Trigonal Nb4BCS2 from first principles

The starting structure is that of Nb2SC (P6_3/mmc), with 1/2 of the C replaced by B in one ordered arrangement.

Method
The geometry is from PBEsol (GPAW, 800 eV cutoff) under symmetry constraints. Values from the machine-learned potential SevenNet-0 and PBE (Quantum ESPRESSO) follow a separate relaxation.

Computing times, on virtual CPUs of a shared server
Method | k-points | One run
PBEsol (GPAW) | 13×13×3 | 2 min on 6 CPUs
PBE (Quantum ESPRESSO) | 13×13×3 | not given
r2SCAN (VASP) | 13×13×3 | not given
SevenNet-0 | n/a | under 1 s on 1 CPU
One run is the wall time to compute the 8-atom cell from scratch, at fixed geometry with those k-points, plus any analysis of its bands, orbitals and charges, which differs between methods.

The density of states is a broadened average over interpolated bands, and can be 20% or more from the value at the Fermi level itself. The formation energy's elemental references include diamond-cubic C and the S8 molecule.

Structure
The crystal is trigonal (P-3m1). Its primitive cell in extended XYZ format, in Å:
8
Lattice="3.2979 0 0 -1.649 2.8561 0 0 0 11.5027" pbc="T T T"
B 0 0 5.751
C 0 0 0
S 0 1.904 8.651
S 1.649 0.952 2.851
Nb 1.649 0.952 10.407
Nb 0 1.904 4.573
Nb 0 1.904 1.096
Nb 1.649 0.952 6.93

Properties
Method | Formation energy (eV/atom) | Volume per atom (Å³) | Density of states at E_F (states/eV per atom)
PBEsol | −0.973 | 13.54 | 0.41
SevenNet-0 | −0.862 | 14.09 | n/a
PBE | −0.887 | 14.00 | 0.42

It has no band gap in PBEsol, and the states at the Fermi level are mainly Nb d.

Stability
At 0 K, SevenNet-0 finds it unstable, with imaginary vibration at the zone centre (down to 34i cm⁻¹).